Relaxed structures: TiS2

One point defect at a time was put into a sheet of TiS2: Ti vacancy; S vacancy. The perfect cell has 48 atoms. Its lattice was held, and the atoms relaxed.

A neutral Ti vacancy in a sheet of TiS2, 48-atom cell, spin-polarized, relaxed in PBEsol:
47
Lattice="13.3991 0 0 -6.6995 11.604 0 0 0 15.9613" pbc="T T F"
S 5.04 0.968 6.535
S 8.359 0.968 6.535
S 3.358 3.881 6.535
S 6.7 3.868 6.524
S 10.041 3.881 6.535
S 5.018 6.755 6.535
S 8.382 6.755 6.535
S 1.719 0.992 6.623
S 11.68 0.992 6.623
S 0 3.909 6.557
S -1.665 6.775 6.579
S 1.665 6.775 6.579
S -3.314 9.649 6.557
S 3.314 9.649 6.557
S 6.7 9.619 6.623
S 0 9.659 6.579
Ti 5.016 2.896 7.941
Ti 8.383 2.896 7.941
Ti 6.7 5.812 7.941
Ti 3.302 0 7.981
Ti 6.7 0 7.981
Ti 10.098 0 7.981
Ti -1.651 2.859 7.981
Ti 1.651 2.859 7.981
Ti -3.35 5.802 7.981
Ti 0 5.792 8.02
Ti 3.35 5.802 7.981
Ti -5.049 8.745 7.981
Ti -1.683 8.708 8.02
Ti 1.683 8.708 8.02
Ti 5.049 8.745 7.981
S 0 1.985 9.338
S -4.981 10.612 9.338
S 4.981 10.612 9.338
S 6.7 1.945 9.382
S 3.386 1.955 9.404
S 10.014 1.955 9.404
S -1.682 4.848 9.426
S 1.682 4.848 9.426
S 5.034 4.829 9.382
S 8.365 4.829 9.382
S -3.342 7.723 9.426
S 0 7.736 9.438
S 3.342 7.723 9.426
S 6.7 7.695 9.404
S -1.66 10.636 9.426
S 1.66 10.636 9.426

A neutral S vacancy in a sheet of TiS2, 48-atom cell, spin-polarized, relaxed in PBEsol:
47
Lattice="13.3991 0 0 -6.6995 11.604 0 0 0 15.9613" pbc="T T F"
S 3.506 3.958 6.476
S 9.894 3.958 6.476
S 6.7 9.49 6.476
S 0 9.67 6.548
S 1.637 0.989 6.555
S 5.049 0.987 6.571
S 8.351 0.987 6.571
S 11.762 0.989 6.555
S 0 3.824 6.555
S 6.7 3.888 6.631
S -1.704 6.78 6.571
S 1.704 6.78 6.571
S 5.042 6.759 6.631
S 8.357 6.759 6.631
S -3.355 9.639 6.571
S 3.355 9.639 6.571
Ti 1.916 3.04 7.719
Ti 11.483 3.04 7.719
Ti 6.7 11.326 7.719
Ti 0 5.819 7.935
Ti -3.335 11.595 7.935
Ti 3.335 11.595 7.935
Ti -1.652 8.716 7.985
Ti 1.652 8.716 7.985
Ti 0 11.578 7.985
Ti 5.094 2.885 8.072
Ti 8.305 2.885 8.072
Ti 6.7 5.802 8.132
Ti -3.371 5.87 8.072
Ti 3.371 5.87 8.072
Ti -4.977 8.651 8.072
Ti 4.977 8.651 8.072
S 3.257 1.97 9.337
S 10.142 1.97 9.337
S -1.66 4.736 9.337
S 1.66 4.736 9.337
S -5.103 10.699 9.337
S 5.103 10.699 9.337
S 0 7.709 9.411
S -1.698 10.65 9.411
S 1.698 10.65 9.411
S 6.7 1.91 9.492
S 5.007 4.825 9.496
S 8.392 4.825 9.496
S -3.329 7.748 9.492
S 3.329 7.748 9.492
S 6.7 7.756 9.496
